Relaxed structures: Ge4S2SeTe

One point defect at a time was put into Ge4S2SeTe: Ge-on-S antisite (site 1 of 2); S-on-Se antisite; Se-on-Te antisite. The perfect cell has 32 atoms. Its lattice was held, and the atoms relaxed.

A neutral Ge-on-S antisite (site 1 of 2) in Ge4S2SeTe (R3m), 32-atom cell, relaxed in r2SCAN:
{"group": "R3m", "cell": {"a": 7.827, "c": 42.419}, "sites": [["Ge", "3a", 0, 0, 0.0096], ["Ge", "3a", 0, 0, 0.1253], ["Ge", "3a", 0, 0, 0.2499], ["Ge", "3a", 0, 0, 0.5038], ["Ge", "3a", 0, 0, 0.7585], ["Ge", "9b", 0.0009, 0.5005, 0.761], ["Ge", "9b", 0.0019, 0.5009, 0.0084], ["Ge", "9b", 0.169, 0.338, 0.5809], ["Ge", "9b", 0.1744, 0.3488, 0.837], ["S", "3a", 0, 0, 0.8676], ["S", "9b", 0.0068, 0.5034, 0.1195], ["S", "9b", 0.1667, 0.3334, 0.1991], ["Se", "3a", 0, 0, 0.3736], ["Se", "9b", 0.0023, 0.5012, 0.3734], ["Te", "3a", 0, 0, 0.6176], ["Te", "9b", 0.0026, 0.5013, 0.6188]]}

A neutral Ge-on-S antisite (site 1 of 2) in Ge4S2SeTe (R3m), 32-atom cell, relaxed in PBEsol (doubtful: it relaxed to a cell whose proportions differ from the given one's by over 8%):
{"group": "R3m", "cell": {"a": 7.818, "c": 39.186}, "sites": [["Ge", "3a", 0, 0, 0.253], ["Ge", "3a", 0, 0, 0.375], ["Ge", "3a", 0, 0, 0.4918], ["Ge", "3a", 0, 0, 0.7425], ["Ge", "3a", 0, 0, 0.9986], ["Ge", "9b", 0.0002, 0.5001, 0.4937], ["Ge", "9b", 0.0005, 0.5002, 0.7412], ["Ge", "9b", 0.0057, 0.5029, 0.2556], ["Ge", "9b", 0.017, 0.5085, 0.999], ["S", "3a", 0, 0, 0.6302], ["S", "9b", 0.002, 0.501, 0.632], ["S", "9b", 0.1687, 0.3375, 0.7104], ["Se", "3a", 0, 0, 0.1249], ["Se", "9b", 0.1677, 0.3355, 0.457], ["Te", "3a", 0, 0, 0.8802], ["Te", "9b", 0.1679, 0.3358, 0.2125]]}

A neutral S-on-Se antisite in Ge4S2SeTe (R3m), 32-atom cell, relaxed in r2SCAN:
{"group": "R3m", "cell": {"a": 7.827, "c": 42.419}, "sites": [["Ge", "3a", 0, 0, 0.0036], ["Ge", "3a", 0, 0, 0.259], ["Ge", "3a", 0, 0, 0.5095], ["Ge", "3a", 0, 0, 0.7498], ["Ge", "9b", 0.0006, 0.5003, 0.2584], ["Ge", "9b", 0.0009, 0.5004, 0.0036], ["Ge", "9b", 0.0014, 0.5007, 0.7502], ["Ge", "9b", 0.0092, 0.5046, 0.5098], ["S", "3a", 0, 0, 0.3646], ["S", "3a", 0, 0, 0.6191], ["S", "3a", 0, 0, 0.8714], ["S", "9b", 0.1668, 0.3336, 0.6982], ["S", "9b", 0.167, 0.334, 0.9532], ["Se", "9b", 0.1671, 0.3342, 0.2072], ["Te", "3a", 0, 0, 0.1206], ["Te", "9b", 0.1669, 0.3337, 0.4536]]}

A neutral S-on-Se antisite in Ge4S2SeTe (R3m), 32-atom cell, relaxed in PBEsol (doubtful: it relaxed to a cell whose proportions differ from the given one's by over 8%):
{"group": "R3m", "cell": {"a": 7.818, "c": 39.186}, "sites": [["Ge", "3a", 0, 0, 0.2423], ["Ge", "3a", 0, 0, 0.4982], ["Ge", "3a", 0, 0, 0.7541], ["Ge", "3a", 0, 0, 0.9926], ["Ge", "9b", 0.1668, 0.3337, 0.5762], ["Ge", "9b", 0.1677, 0.3353, 0.8315], ["Ge", "9b", 0.1684, 0.3368, 0.0868], ["Ge", "9b", 0.1723, 0.3446, 0.325], ["S", "3a", 0, 0, 0.1333], ["S", "3a", 0, 0, 0.625], ["S", "3a", 0, 0, 0.8783], ["S", "9b", 0.0001, 0.5001, 0.133], ["S", "9b", 0.1668, 0.3335, 0.2107], ["Se", "9b", 0.0002, 0.5001, 0.6238], ["Te", "3a", 0, 0, 0.3779], ["Te", "9b", 0.0002, 0.5001, 0.3789]]}

A neutral Se-on-Te antisite in Ge4S2SeTe (R3m), 32-atom cell, relaxed in r2SCAN:
{"group": "R3m", "cell": {"a": 7.827, "c": 42.419}, "sites": [["Ge", "3a", 0, 0, 0.0037], ["Ge", "3a", 0, 0, 0.2591], ["Ge", "3a", 0, 0, 0.5096], ["Ge", "3a", 0, 0, 0.7504], ["Ge", "9b", 0.0017, 0.5009, 0.2591], ["Ge", "9b", 0.0023, 0.5011, 0.0042], ["Ge", "9b", 0.0115, 0.5057, 0.7503], ["Ge", "9b", 0.1674, 0.3348, 0.8417], ["S", "3a", 0, 0, 0.3657], ["S", "3a", 0, 0, 0.6199], ["S", "9b", 0.167, 0.334, 0.9535], ["S", "9b", 0.1672, 0.3344, 0.6985], ["Se", "3a", 0, 0, 0.1162], ["Se", "3a", 0, 0, 0.8717], ["Se", "9b", 0.1669, 0.3338, 0.2072], ["Te", "9b", 0.0004, 0.5002, 0.1201]]}

A neutral Se-on-Te antisite in Ge4S2SeTe (R3m), 32-atom cell, relaxed in PBEsol (doubtful: it relaxed to a cell whose proportions differ from the given one's by over 8%):
{"group": "R3m", "cell": {"a": 7.818, "c": 39.186}, "sites": [["Ge", "3a", 0, 0, 0.2536], ["Ge", "3a", 0, 0, 0.4924], ["Ge", "3a", 0, 0, 0.7423], ["Ge", "3a", 0, 0, 0.9983], ["Ge", "9b", 0.0018, 0.5009, 0.4937], ["Ge", "9b", 0.1679, 0.3357, 0.0756], ["Ge", "9b", 0.1687, 0.3373, 0.3309], ["Ge", "9b", 0.1737, 0.3473, 0.586], ["S", "3a", 0, 0, 0.3774], ["S", "3a", 0, 0, 0.6319], ["S", "9b", 0.0001, 0.5001, 0.3772], ["S", "9b", 0.0009, 0.5005, 0.6328], ["Se", "3a", 0, 0, 0.1259], ["Se", "3a", 0, 0, 0.8812], ["Se", "9b", 0.1669, 0.3337, 0.4572], ["Te", "9b", 0.1669, 0.3338, 0.2123]]}
